Relaxed structures: PbSnSTe

The amount of Ga in PbSnSTe was varied, by putting it in place of one Pb atom in cells of 28 and 16 atoms. In each cell the atoms and the lattice relaxed.

Ga substituting for Pb in PbSnSTe (R3m), 14.3% Ga, relaxed in PBE (GPAW):
{"group": "R3", "cell": {"a": 11.527, "c": 21.447}, "sites": [["Ga", "3a", 0, 0, 0.0163], ["Pb", "9b", 0.0503, 0.2395, 0.6762], ["Pb", "9b", 0.1446, 0.7201, 0.0103], ["S", "3a", 0, 0, 0.7495], ["S", "9b", 0.0475, 0.2392, 0.4165], ["S", "9b", 0.1444, 0.7183, 0.7503], ["Sn", "3a", 0, 0, 0.4931], ["Sn", "9b", 0.0365, 0.2375, 0.1618], ["Sn", "9b", 0.136, 0.7079, 0.4913], ["Te", "3a", 0, 0, 0.2467], ["Te", "9b", 0.0462, 0.2318, 0.9136], ["Te", "9b", 0.1424, 0.7148, 0.2447]]}

Ga substituting for Pb in PbSnSTe (R3m), 25% Ga, spin-polarized, relaxed in PBE (GPAW):
{"group": "R3m", "cell": {"a": 8.711, "c": 21.296}, "sites": [["Ga", "3a", 0, 0, 0.9777], ["Pb", "9b", 0.0017, 0.5009, 0.9917], ["S", "3a", 0, 0, 0.2496], ["S", "9b", 0.1857, 0.3715, 0.5876], ["Sn", "3a", 0, 0, 0.4945], ["Sn", "9b", 0.0059, 0.5029, 0.5106], ["Te", "3a", 0, 0, 0.7538], ["Te", "9b", 0.0047, 0.5023, 0.7516]]}
